Relaxed structures: InGa3Se3S

One point defect at a time was put into InGa3Se3S: In-on-S antisite; In-on-Se antisite (site 3 of 3); Ga-on-In antisite. The perfect cell has 32 atoms. Its lattice was held, and the atoms relaxed.

A neutral In-on-S antisite in InGa3Se3S (P3m1), 32-atom cell, spin-polarized, relaxed in PBE+D3(BJ) (VASP):
{"group": "P3m1", "cell": {"a": 7.574, "c": 15.974}, "sites": [["Ga", "1b", "1/3", "2/3", 0.9034], ["Ga", "1c", "2/3", "1/3", 0.4302], ["Ga", "1c", "2/3", "1/3", 0.5842], ["Ga", "3d", 0.1687, 0.3374, 0.4315], ["Ga", "3d", 0.1725, 0.3451, 0.5859], ["Ga", "3d", 0.3347, 0.1674, 0.9083], ["In", "1a", 0, 0, 0.6748], ["In", "1b", "1/3", "2/3", 0.0698], ["In", "3d", 0.3333, 0.1666, 0.0721], ["S", "3d", 0.5002, 0.0004, 0.6481], ["Se", "1a", 0, 0, 0.3603], ["Se", "1c", "2/3", "1/3", 0.161], ["Se", "1c", "2/3", "1/3", 0.8338], ["Se", "3d", 0.1629, 0.3258, 0.8318], ["Se", "3d", 0.1673, 0.3346, 0.1605], ["Se", "3d", 0.5007, 0.0014, 0.3561]]}

A neutral In-on-Se antisite (site 3 of 3) in InGa3Se3S (P3m1), 32-atom cell, spin-polarized, relaxed in PBE+D3(BJ) (VASP):
{"group": "P3m1", "cell": {"a": 7.574, "c": 15.974}, "sites": [["Ga", "1b", "1/3", "2/3", 0.911], ["Ga", "1c", "2/3", "1/3", 0.4293], ["Ga", "1c", "2/3", "1/3", 0.5827], ["Ga", "3d", 0.1605, 0.3211, 0.4277], ["Ga", "3d", 0.166, 0.332, 0.5825], ["Ga", "3d", 0.3317, 0.1658, 0.9131], ["In", "1a", 0, 0, 0.3124], ["In", "1b", "1/3", "2/3", 0.0764], ["In", "3d", 0.3324, 0.1662, 0.0773], ["S", "1a", 0, 0, 0.6468], ["S", "3d", 0.5007, 0.0015, 0.6455], ["Se", "1c", "2/3", "1/3", 0.1659], ["Se", "1c", "2/3", "1/3", 0.841], ["Se", "3d", 0.001, 0.5005, 0.3572], ["Se", "3d", 0.1658, 0.3316, 0.8389], ["Se", "3d", 0.1661, 0.3322, 0.1693]]}

A neutral Ga-on-In antisite in InGa3Se3S (P3m1), 32-atom cell, relaxed in PBE+D3(BJ) (VASP):
{"group": "P3m1", "cell": {"a": 7.574, "c": 15.974}, "sites": [["Ga", "1a", 0, 0, 0.0791], ["Ga", "1a", 0, 0, 0.923], ["Ga", "1b", "1/3", "2/3", 0.4291], ["Ga", "1b", "1/3", "2/3", 0.5823], ["Ga", "3d", 0.0031, 0.5015, 0.9101], ["Ga", "3d", 0.3342, 0.1671, 0.5825], ["Ga", "3d", 0.3343, 0.1672, 0.4291], ["In", "3d", 0.0066, 0.5033, 0.0731], ["S", "1c", "2/3", "1/3", 0.646], ["S", "3d", 0.1666, 0.3331, 0.6447], ["Se", "1b", "1/3", "2/3", 0.1668], ["Se", "1b", "1/3", "2/3", 0.8346], ["Se", "1c", "2/3", "1/3", 0.3548], ["Se", "3d", 0.1665, 0.333, 0.3562], ["Se", "3d", 0.3214, 0.1607, 0.1573], ["Se", "3d", 0.3264, 0.1632, 0.8417]]}
